Relaxed structures: CsRbPtCl6

Hydrostatic pressure was applied to CsRbPtCl6. The atoms and the lattice relaxed at each pressure.

CsRbPtCl6 (F-43m), relaxed in r2SCAN (VASP):
{"group": "F-43m", "cell": {"a": 10.15}, "sites": [["Cl", "24f", 0, 0, 0.2303], ["Cs", "4c", 0.25, 0.25, 0.25], ["Pt", "4a", 0, 0, 0], ["Rb", "4d", 0.25, 0.25, 0.75]]}

CsRbPtCl6 (F-43m), at 2 GPa, relaxed in PBEsol (VASP):
{"group": "F-43m", "cell": {"a": 9.688}, "sites": [["Cl", "24f", 0, 0, 0.239], ["Cs", "4c", 0.25, 0.25, 0.25], ["Pt", "4a", 0, 0, 0], ["Rb", "4d", 0.25, 0.25, 0.75]]}

CsRbPtCl6 (F-43m), at 2 GPa, relaxed in PBE (GPAW):
{"group": "F-43m", "cell": {"a": 9.948}, "sites": [["Cl", "24f", 0, 0, 0.2357], ["Cs", "4c", 0.25, 0.25, 0.25], ["Pt", "4a", 0, 0, 0], ["Rb", "4d", 0.25, 0.25, 0.75]]}

CsRbPtCl6 (F-43m), at 4 GPa, relaxed in PBEsol (VASP):
{"group": "F-43m", "cell": {"a": 9.479}, "sites": [["Cl", "24f", 0, 0, 0.2436], ["Cs", "4c", 0.25, 0.25, 0.25], ["Pt", "4a", 0, 0, 0], ["Rb", "4d", 0.25, 0.25, 0.75]]}

CsRbPtCl6 (F-43m), at 4 GPa, relaxed in PBE (GPAW):
{"group": "F-43m", "cell": {"a": 9.698}, "sites": [["Cl", "24f", 0, 0, 0.2409], ["Cs", "4c", 0.25, 0.25, 0.25], ["Pt", "4a", 0, 0, 0], ["Rb", "4d", 0.25, 0.25, 0.75]]}

CsRbPtCl6 (F-43m), at 8 GPa, relaxed in PBEsol (VASP):
{"group": "F-43m", "cell": {"a": 9.213}, "sites": [["Cl", "24f", 0, 0, 0.2492], ["Cs", "4c", 0.25, 0.25, 0.25], ["Pt", "4a", 0, 0, 0], ["Rb", "4d", 0.25, 0.25, 0.75]]}

CsRbPtCl6 (F-43m), at 8 GPa, relaxed in PBE (GPAW):
{"group": "F-43m", "cell": {"a": 9.389}, "sites": [["Cl", "24f", 0, 0, 0.2473], ["Cs", "4c", 0.25, 0.25, 0.25], ["Pt", "4a", 0, 0, 0], ["Rb", "4d", 0.25, 0.25, 0.75]]}

CsRbPtCl6 (F-43m), at 8 GPa, relaxed in r2SCAN (VASP):
{"group": "F-43m", "cell": {"a": 9.336}, "sites": [["Cl", "24f", 0, 0, 0.2474], ["Cs", "4c", 0.25, 0.25, 0.25], ["Pt", "4a", 0, 0, 0], ["Rb", "4d", 0.25, 0.25, 0.75]]}
